Crystal record: Ti2AlSb3 (P-4m2)

Ti2AlSb3 was built from Nb2AlSb3 (P-4m2) by replacing Nb by Ti.

How was it computed?
The geometry is from r2SCAN (our DFT code, 500 eV cutoff) under symmetry constraints. Values from PBEsol (our DFT code) follow a separate relaxation.

Computing times, on virtual CPUs of a shared AMD EPYC server
Method | k-points | One run
r2SCAN (our DFT code) | 10×10×5 | 46 s on 1 CPU
PBEsol (our DFT code) | 10×10×5 | 37 s on 1 CPU
TASK (VASP) | 10×10×5 | not given
rSCAN (VASP) | 10×10×5 | not given
HISS (our DFT code) | 8×8×4 | 58 s on 4 CPUs
HSE06 (our DFT code) | 8×8×4 | 55 s on 4 CPUs
PBEsol+DMFT (w2dynamics) | 10×10×6 | not given
One run is the wall time to compute the 6-atom cell from scratch, at fixed geometry with those k-points, plus any analysis of its bands, orbitals and charges, which differs between methods. DMFT's k-points and times are for primitive cells, which can have fewer atoms, and one run covers its bands and all the iterations of its loop.

The plasma energy is the unscreened one, from the bands' slopes on the Fermi surface, which was sampled on a fine grid of its own, and not on the k-mesh. It is not the plasmon's energy, which is shifted by transitions between bands. Among metals that have been measured, Drude fits to optical data mostly come within 10% of such values for simple and noble metals. They are up to about 40% lower for transition metals and their compounds, and lower still for strongly correlated ones. The mean over directions is a root mean square, and can be far from the value in any one direction: here the values in the basal plane and along c differ by a factor of up to 2.6. The resistivity is only the part that phonons cause in a perfect, ordered crystal, by the Boltzmann equation with harmonic phonons and no thermal expansion. In tests, half of 74 compounds measured 1.1 to 2 times r2SCAN's value, or 1.2 to 2.1 times PBEsol's, in part from their defects. A quarter measured more, carbides often several times as much, and a few about a third less than was computed. The mean over directions is the inverse of the mean conductivity, and is near a polycrystal's value.

What does the calculation predict?
Method | Formation energy (eV/atom) | Volume per atom (Å³) | Resistivity from phonons at 300 K (mean over directions), in μΩ cm | Drude plasma energy (mean over directions), in eV
r2SCAN | −0.415 | 20.36 | 36.8 | 3.44
PBEsol | −0.437 | 19.82 | 31.6 | 3.35

It has no band gap in r2SCAN, and the states at the Fermi level are mainly Ti d. It has none in HISS or HSE06 either. Dynamical mean-field theory (PBEsol+DMFT in w2dynamics; U = 3.7 eV and J = 0.57 eV on Ti d; a static U of 2 eV on Sb p) describes the paramagnet at 600 K. Such results depend on U and J, and some true Mott insulators stay metals. The paramagnet is a Fermi liquid. It has a mass enhancement of 1.2 and no large unscreened d moment.

What is known of its stability?
At 0 K, r2SCAN finds no imaginary vibration in a supercell of 192 atoms.

Where are the atoms?
The crystal is tetragonal (P-4m2). Its primitive cell in extended XYZ format, in Å:
6
Lattice="3.8256 0 0 0 3.8256 0 0 0 8.3485" pbc="T T T"
Al 0 0 0
Ti 0 1.913 2.171
Ti 1.913 0 6.177
Sb 1.913 1.913 0
Sb 0 1.913 5.168
Sb 1.913 0 3.181